Crystal record: K2Na2GeO4 (C2/m)

This crystal was built from K2Li2PbO4 (C2/m) by replacing Li by Na, then replacing Pb by Ge.

Structure relaxed by HSE06 in our DFT code. Relaxed separately: r2SCAN (our DFT code) and the machine-learned potential SevenNet-l3i5+D3(BJ).

Computing times, on virtual CPUs of a shared AMD EPYC server
Method | k-points | One run
HSE06 (our DFT code) | 8×8×4 | 49 s on 4 CPUs
r2SCAN (our DFT code) | 8×8×4 | 52 s on 1 CPU
SCAN (VASP) | 8×8×4 | not given
TASK (VASP) | 8×8×4 | not given
r2SCAN50 (VASP) | 4×4×3 | not given
G0W0@r2SCAN (VASP) | 5×5×2 | not given
evGW0@r2SCAN (VASP) | 3×3×2 | not given
SevenNet-l3i5+D3(BJ) | n/a | under 1 s on 1 CPU
One run is the wall time to compute the 9-atom cell from scratch, at fixed geometry with those k-points, plus any analysis of its bands, orbitals and charges, which differs between methods.

A machine-learned potential finds that this structure, once disturbed, distorts and gains at least 317 meV per atom.

The crystal is monoclinic, C2/m (No. 12), with a = 12.223 Å, b = 3.261 Å, c = 8.392 Å, β = 128.6°. Its sites are Na 4i (0.3598, 0, 0.612); O 4i (0.1770, 0, 0.255), 4i (0.4406, 0, 0.089); K 4i (0.1821, 0, 0.796); Ge 2a (0, 0, 0). K has 5 O at 2.52 to 2.76 Å; Ge has 6 O at 1.87 to 2.10 Å.

At 0 K, HSE06 finds it unstable, with imaginary vibration at the zone centre (down to 192i cm⁻¹).

Property | HSE06 | r2SCAN | SevenNet-l3i5+D3(BJ)
Band gap (eV) | 2.30 | 1.32 | n/a
Formation energy (eV/atom) | −1.322 | −1.482 | −1.473
Volume per atom (Å³) | 14.53 | 14.46 | 14.55
Bulk modulus (GPa) | n/a | n/a | 47
Harmonic-mean electron mass (m_e) | n/a | 0.374 | n/a
Highest TO phonon at Γ (cm⁻¹) | 562 | 551 | 525

In HSE06 the gap is direct. The self-consistent evGW0@r2SCAN in the program VASP gives a band gap of 2.35 eV. r2SCAN50 typically makes a semiconductor's gap 2.2 eV too wide. The hybrid r2SCAN50 in the program VASP disagrees on the band gap, giving 5.25 eV. TASK in the program VASP disagrees on the band gap, giving 3.37 eV.